Relaxed structures: MgMnO2

In MgMnO2, every Mn atom was replaced by Fe, Ni or Zn. Each began in the structure of MgMnO2, and the atoms and the lattice relaxed within its symmetry.

MgMnO2 (R-3m), spin-polarized, not the ground state, relaxed in PBE (VASP):
{"group": "R-3m", "cell": {"a": 3.085, "c": 15.17}, "sites": [["Mg", "3b", 0, 0, 0.5], ["Mn", "3a", 0, 0, 0], ["O", "6c", 0, 0, 0.245]]}

MgFeO2 (R-3m), spin-polarized, relaxed in PBE (VASP):
{"group": "R-3m", "cell": {"a": 2.986, "c": 15.138}, "sites": [["Fe", "3a", 0, 0, 0], ["Mg", "3b", 0, 0, 0.5], ["O", "6c", 0, 0, 0.2455]]}

MgZnO2 (R-3m), held on the lattice of MgMnO2, relaxed in PBE (VASP):
{"group": "R-3m", "cell": {"a": 3.085, "c": 15.17}, "sites": [["Mg", "3b", 0, 0, 0.5], ["O", "6c", 0, 0, 0.2473], ["Zn", "3a", 0, 0, 0]]}
